Relaxed structures: GaB3N3P

In GaB3N3P, every Ga atom was replaced by Al or In. Each began in the structure of GaB3N3P, and the atoms and the lattice relaxed within its symmetry.

GaB3N3P (Imm2), unstable to distortion according to a learned potential, relaxed in r2SCAN+D3(BJ) (VASP) (doubtful: it relaxed to a cell whose proportions differ from the given one's by over 8%):
{"group": "Imm2", "cell": {"a": 2.493, "b": 9.214, "c": 10.855}, "sites": [["B", "2b", 0, 0.5, 0.8902], ["B", "4d", 0, 0.2911, 0.132], ["Ga", "2a", 0, 0, 0.1521], ["N", "2a", 0, 0, 0.3298], ["N", "4d", 0, 0.2752, 0.6457], ["P", "2b", 0, 0.5, 0.0723]]}

AlB3N3P (Imm2), relaxed in rev-vdW-DF2 (VASP):
{"group": "Imm2", "cell": {"a": 2.53, "b": 7.354, "c": 12.943}, "sites": [["Al", "2a", 0, 0, 0.1945], ["B", "2b", 0, 0.5, 0.8895], ["B", "4d", 0, 0.278, 0.1191], ["N", "2a", 0, 0, 0.3381], ["N", "4d", 0, 0.3077, 0.6492], ["P", "2b", 0, 0.5, 0.0414]]}

InB3N3P (Imm2), unstable to distortion according to a learned potential, relaxed in r2SCAN+D3(BJ) (VASP):
{"group": "Imm2", "cell": {"a": 2.544, "b": 9.868, "c": 8.769}, "sites": [["B", "2b", 0, 0.5, 0.9084], ["B", "4d", 0, 0.2908, 0.1358], ["In", "2a", 0, 0, 0.0915], ["N", "2a", 0, 0, 0.3378], ["N", "4d", 0, 0.2661, 0.6271], ["P", "2b", 0, 0.5, 0.1366]]}
